Relaxed structures: ReSTe

In ReSTe, every Re atom was replaced by Nb, Mo or Ta. Each began in the structure of ReSTe, and the atoms and the lattice relaxed within its symmetry.

ReSTe (F-43m), relaxed in PBE:
{"group": "F-43m", "cell": {"a": 10.183}, "sites": [["Re", "16e", 0.0974, 0.0974, 0.9026], ["S", "16e", 0.1285, 0.1285, 0.1285], ["Te", "16e", 0.1278, 0.1278, 0.6278]]}

NbSTe (F-43m), relaxed in PBE:
{"group": "F-43m", "cell": {"a": 10.669}, "sites": [["Nb", "16e", 0.0987, 0.0987, 0.9013], ["S", "16e", 0.1258, 0.1258, 0.1258], ["Te", "16e", 0.1299, 0.1299, 0.6299]]}

MoSTe (F-43m), relaxed in PBE:
{"group": "F-43m", "cell": {"a": 10.325}, "sites": [["Mo", "16e", 0.0965, 0.0965, 0.9035], ["S", "16e", 0.1283, 0.1283, 0.1283], ["Te", "16e", 0.1304, 0.1304, 0.6304]]}

TaSTe (F-43m), relaxed in PBE:
{"group": "F-43m", "cell": {"a": 10.636}, "sites": [["S", "16e", 0.1238, 0.1238, 0.3762], ["Ta", "16e", 0.151, 0.151, 0.151], ["Te", "16e", 0.1209, 0.1209, 0.8791]]}

TaSTe (F-43m), held on the lattice of ReSTe, relaxed in PBE:
{"group": "F-43m", "cell": {"a": 10.183}, "sites": [["S", "16e", 0.1176, 0.1176, 0.3824], ["Ta", "16e", 0.1491, 0.1491, 0.1491], ["Te", "16e", 0.1276, 0.1276, 0.8724]]}
